Relaxed structures: W2B

The amount of Mn in W2B was varied, by putting it in place of one W atom in cells of 24 and 6 atoms. In each cell the atoms and the lattice relaxed.

W2B (I4/mcm), relaxed in BLYP (VASP):
{"group": "I4/mcm", "cell": {"a": 5.629, "c": 4.86}, "sites": [["B", "4a", 0, 0, 0.25], ["W", "8h", 0.1706, 0.3294, 0]]}

Mn substituting for W in W2B (I4/mcm), 6.25% Mn, spin-polarized, relaxed in PBEsol (GPAW):
{"group": "Imm2", "cell": {"a": 7.816, "b": 9.429, "c": 7.791}, "sites": [["B", "8e", 0.2461, 0.118, 0.2513], ["B", "8e", 0.2499, 0.1247, 0.7501], ["Mn", "2a", 0, 0, 0.3273], ["W", "2a", 0, 0, 0.6615], ["W", "2b", 0, 0.5, 0.3292], ["W", "2b", 0, 0.5, 0.6701], ["W", "4c", 0.1686, 0, 0.9991], ["W", "4c", 0.1694, 0.5, 0.0014], ["W", "4d", 0, 0.2457, 0.1732], ["W", "4d", 0, 0.2493, 0.8297], ["W", "8e", 0.1694, 0.2488, 0.4999]]}

Mn substituting for W in W2B (I4/mcm), 25% Mn, spin-polarized, relaxed in PBEsol (GPAW):
6
Lattice="-2.7079 2.7079 2.3041 2.7079 -2.7079 2.3041 2.7467 2.7467 -2.3041" pbc="T T T"
W 3.649 0.93 0
W 0.927 1.82 0
B 0.013 -0.013 1.152
Mn 1.783 0.964 2.304
W -0.891 1.806 2.304
B 0.013 -0.013 3.456

Mn substituting for W in W2B (I4/mcm), 25% Mn, spin-polarized, relaxed in BLYP (VASP):
6
Lattice="-2.7558 2.7558 2.3634 2.7558 -2.7558 2.3634 2.7957 2.7957 -2.3634" pbc="T T T"
W 3.712 0.952 0
W 0.96 1.835 0
B 0.009 -0.009 1.182
Mn 1.813 0.983 2.363
W -0.912 1.84 2.363
B 0.009 -0.009 3.545

Mn substituting for W in W2B (I4/mcm), 25% Mn, spin-polarized, relaxed in r2SCAN (VASP) (doubtful):
6
Lattice="-2.7276 2.7276 2.3197 2.7276 -2.7276 2.3197 2.7604 2.7604 -2.3197" pbc="T T T"
W 3.66 0.935 0
W 0.951 1.81 0
B 0.005 -0.005 1.16
Mn 1.803 0.958 2.32
W -0.902 1.828 2.32
B 0.005 -0.005 3.48
